Relaxed structures: Ba4Nb2O9

Biaxial strain was applied to Ba4Nb2O9 in the (0001) plane. Positive strain is tensile. Indices refer to the conventional cell of the ordered crystal (P63/m). The atoms and the rest of the lattice relaxed, so that the only stress is the imposed one.

Ba4Nb2O9 (P63/m), +0.8% biaxial strain in the (0001) plane, relaxed in PBEsol (Quantum ESPRESSO):
{"group": "P6_3/m", "cell": {"a": 6.101, "c": 16.376}, "sites": [["Ba", "2a", 0, 0, 0.25], ["Ba", "2b", 0, 0, 0], ["Ba", "4f", "1/3", "2/3", 0.1358], ["Nb", "4f", "1/3", "2/3", 0.6588], ["O", "6h", 0.0446, 0.5749, 0.75], ["O", "12i", 0.1059, 0.3563, 0.6083]]}

Ba4Nb2O9 (P63/m), +1.6% biaxial strain in the (0001) plane, relaxed in PBEsol (Quantum ESPRESSO):
{"group": "P6_3/m", "cell": {"a": 6.149, "c": 16.225}, "sites": [["Ba", "2a", 0, 0, 0.25], ["Ba", "2b", 0, 0, 0], ["Ba", "4f", "1/3", "2/3", 0.135], ["Nb", "4f", "1/3", "2/3", 0.6581], ["O", "6h", 0.0469, 0.5797, 0.75], ["O", "12i", 0.104, 0.3591, 0.6073]]}

Ba4Nb2O9 (P63/m), +2.4% biaxial strain in the (0001) plane, relaxed in PBEsol (Quantum ESPRESSO):
{"group": "P6_3/m", "cell": {"a": 6.198, "c": 16.071}, "sites": [["Ba", "2a", 0, 0, 0.25], ["Ba", "2b", 0, 0, 0], ["Ba", "4f", "1/3", "2/3", 0.1343], ["Nb", "4f", "1/3", "2/3", 0.6573], ["O", "6h", 0.0494, 0.5841, 0.75], ["O", "12i", 0.1025, 0.3618, 0.6063]]}

Ba4Nb2O9 (P63/m), +2.4% biaxial strain in the (0001) plane, other dimensions held, relaxed in PBEsol (Quantum ESPRESSO):
{"group": "P6_3/m", "cell": {"a": 6.198, "c": 16.517}, "sites": [["Ba", "2a", 0, 0, 0.25], ["Ba", "2b", 0, 0, 0], ["Ba", "4f", "1/3", "2/3", 0.1378], ["Nb", "4f", "1/3", "2/3", 0.6588], ["O", "6h", 0.049, 0.5814, 0.75], ["O", "12i", 0.1049, 0.3608, 0.6087]]}
